Relaxed structures: ScHF

In ScHF, every Sc atom was replaced by Y or In. Each began in the structure of ScHF, and the atoms and the lattice relaxed within its symmetry.

InHF (F-43m), unstable to distortion according to a learned potential, relaxed in PBE:
{"group": "F-43m", "cell": {"a": 5.603}, "sites": [["F", "4d", 0.25, 0.25, 0.75], ["H", "4c", 0.25, 0.25, 0.25], ["In", "4a", 0, 0, 0]]}

YHF (F-43m), held on the lattice of ScHF, relaxed in PBE:
{"group": "F-43m", "cell": {"a": 5.094}, "sites": [["F", "4d", 0.25, 0.25, 0.75], ["H", "4c", 0.25, 0.25, 0.25], ["Y", "4a", 0, 0, 0]]}
